Sb4Se3Te3 (Pmn21)

The starting structure is that of Sb2Se3 (Pnma), with half of the Se replaced by Te in one ordered arrangement.

The geometry is from PBE+D3(BJ) (VASP, 370 eV cutoff) under symmetry constraints. Single-point runs followed with the hybrid HSE06@PBE (GPAW). Values from the machine-learned potential PET-MAD-S 1.6+D3(BJ) follow a separate relaxation.

Computing times, on virtual CPUs of a shared server
Method | k-points | One run
PBE+D3(BJ) (VASP) | 5×2×2 | not given
HSE06@PBE (GPAW) | 3×1×1 | 68 s on 6 CPUs
PET-MAD-S 1.6+D3(BJ) | n/a | under 1 s on 1 CPU
One run is the wall time to compute the 20-atom cell from scratch, at fixed geometry with those k-points, plus any analysis of its bands, orbitals and charges, which differs between methods.

The HSE06@PBE k-mesh misses a band edge, which was reached by a step of 0.29 eV along the PBE+D3(BJ) bands. Spin-orbit coupling is left out of the properties listed below, though the crystal holds Te. A review of the runs doubts the band gap from PBE+D3(BJ) (VASP) and HSE06@PBE (GPAW), as the k-points may have missed a band edge, or a crossing of bands.

data_Sb4Se3Te3
_symmetry_space_group_name_H-M 'Pmn21'
_symmetry_Int_Tables_number 31
_cell_length_a 4.114
_cell_length_b 12.104
_cell_length_c 11.58
_cell_angle_alpha 90
_cell_angle_beta 90
_cell_angle_gamma 90
loop_
_atom_site_label
_atom_site_fract_x
_atom_site_fract_y
_atom_site_fract_z
Se1 0 0.7034 0.8654
Se2 0 0.8701 0.5535
Se3 0 0.3773 0.9504
Sb1 0 0.4006 0.5324
Sb2 0 0.903 0.9579
Sb3 0 0.7295 0.3407
Sb4 0 0.2341 0.1669
Te1 0 0.1897 0.6414
Te2 0 0.5245 0.2002
Te3 0 0.0217 0.2913

At 0 K, PBE+D3(BJ) finds no imaginary vibration at the zone centre, though PET-MAD-S 1.6+D3(BJ) finds a vibration that is very soft or unstable.

Method | Band gap (eV) | Formation energy (eV/atom) | Volume per atom (Å³) | Bulk modulus (GPa)
PBE+D3(BJ) | 0.34 | −0.165 | 28.83 | 32
HSE06@PBE | 0.63 | n/a | n/a | n/a
PET-MAD-S 1.6+D3(BJ) | n/a | −0.191 | 30.57 | n/a

In PBE+D3(BJ) the gap is indirect; the valence edge is mainly Te p and Se p.